Relaxed structures: ZnGa2S4

In ZnGa2S4, one Ga atom in 10 (site 1 of 2) was replaced by Cd or Pb. All runs used one cell of 35 atoms, in which the atoms and the lattice relaxed.

ZnGa2S4 (I-4), relaxed in PBE (VASP):
{"group": "I-4", "cell": {"a": 5.374, "c": 10.51}, "sites": [["Ga", "2a", 0, 0, 0], ["Ga", "2d", 0, 0.5, 0.75], ["S", "8g", 0.241, 0.7502, 0.6198], ["Zn", "2c", 0, 0.5, 0.25]]}

Cd substituting for Ga (site 1 of 2) in ZnGa2S4 (I-4), 1 in 10, relaxed in PBE (VASP):
{"group": "I-4", "cell": {"a": 11.955, "c": 10.661}, "sites": [["Cd", "2a", 0, 0, 0], ["Ga", "2d", 0, 0.5, 0.75], ["Ga", "8g", 0.1024, 0.6966, 0.4992], ["Ga", "8g", 0.1037, 0.2009, 0.257], ["S", "8g", 0.0466, 0.85, 0.3831], ["S", "8g", 0.0468, 0.3444, 0.124], ["S", "8g", 0.0526, 0.3568, 0.6159], ["S", "8g", 0.0582, 0.8362, 0.8661], ["S", "8g", 0.243, 0.7515, 0.1162], ["Zn", "2c", 0, 0.5, 0.25], ["Zn", "8g", 0.0987, 0.2012, 0.7445]]}

Pb substituting for Ga (site 1 of 2) in ZnGa2S4 (I-4), 1 in 10, spin-polarized, relaxed in PBE (VASP):
{"group": "I-4", "cell": {"a": 11.995, "c": 10.763}, "sites": [["Ga", "2d", 0, 0.5, 0.75], ["Ga", "8g", 0.1037, 0.6948, 0.4996], ["Ga", "8g", 0.1044, 0.2051, 0.2629], ["Pb", "2a", 0, 0, 0], ["S", "8g", 0.0467, 0.8479, 0.385], ["S", "8g", 0.0472, 0.3436, 0.1262], ["S", "8g", 0.0509, 0.3585, 0.6144], ["S", "8g", 0.0615, 0.829, 0.8561], ["S", "8g", 0.2414, 0.7546, 0.1154], ["Zn", "2c", 0, 0.5, 0.25], ["Zn", "8g", 0.1002, 0.2026, 0.7387]]}
